Monoclinic AuTe2S from first principles

This crystal was derived from AgTe2S (Cm) by replacing Ag by Au.

The geometry is from r2SCAN (500 eV cutoff) under symmetry constraints. Values from the hybrid HSE06 follow a separate relaxation.

Computing times, on virtual CPUs of a shared AMD EPYC server
Method | k-points | One run
r2SCAN | 11×11×6 | 2.3 min on 1 CPU
r2SCAN+SOC | 11×11×6 | 2.2 min on 2 CPUs
HSE06 | 9×9×5 | 1.7 min on 4 CPUs
HISS | 9×9×5 | 93 s on 4 CPUs
One run is the wall time to compute the 4-atom cell from scratch, at fixed geometry with those k-points, plus any analysis of its bands, orbitals and charges, which differs between methods.

The formation energy's elemental references include the S8 molecule. The plasma energy is the unscreened one, from the bands' slopes on the Fermi surface, which was sampled on a fine grid of its own, and not on the k-mesh. It is not the plasmon's energy, which is shifted by transitions between bands. Among metals that have been measured, Drude fits to optical data mostly come within 10% of such values for simple and noble metals. They are up to about 40% lower for transition metals and their compounds, and lower still for strongly correlated ones. The mean over directions is a root mean square. Spin-orbit coupling can matter with Au: in tests on metals with 5d elements, it lowered the plasma energy by 5% typically and 17% at most. The resistivity is only the part that phonons cause in a perfect, ordered crystal, by the Boltzmann equation with harmonic phonons and no thermal expansion. In tests, half of 74 compounds measured 1.1 to 2 times r2SCAN's value, or 1.2 to 2.1 times PBEsol's, in part from their defects. A quarter measured more, carbides often several times as much, and a few about a third less than was computed. Spin-orbit coupling is left out, and can matter with Au: in tests with Ta, W, Re, Ir and Pt, leaving it out put the resistivity 4 to 36% low. The mean over directions is the inverse of the mean conductivity, and is near a polycrystal's value. HSE06 tends to make a metal's bands too wide and its moments too large, so a GGA is often nearer to measurement.

The crystal is monoclinic (Cm). Its primitive cell in JSON:
{"lattice_angstrom": [[4.1416, -1.9086, 0.0066], [4.1416, 1.9086, 0.0066], [-2.5488, 0.0, 6.8578]], "species": ["S", "Au", "Te", "Te"], "fractional": [[0.3664, 0.3664, 0.7918], [0.0217, 0.0217, 0.9886], [0.7096, 0.7096, 0.2264], [0.4851, 0.4851, 0.5244]]}

At 0 K, r2SCAN finds no imaginary vibration in a supercell of 128 atoms, though the machine-learned potential PET-MAD-S 1.6 finds it unstable against strain. In r2SCAN it is unstable against its elements.

Property | r2SCAN | HSE06
Formation energy (eV/atom) | 0.022 | 0.073
Volume per atom (Å³) | 27.12 | 27.77
Resistivity from phonons at 300 K (mean over directions), in μΩ cm | 64 | n/a
Drude plasma energy (mean over directions), in eV | 3.82 | n/a

It has no band gap in r2SCAN, and the states at the Fermi level are mainly Te p and S p. It has none in HSE06 or HISS either. PBEsol in a DFT program disagrees on the volume per atom, giving 24.90 Å³.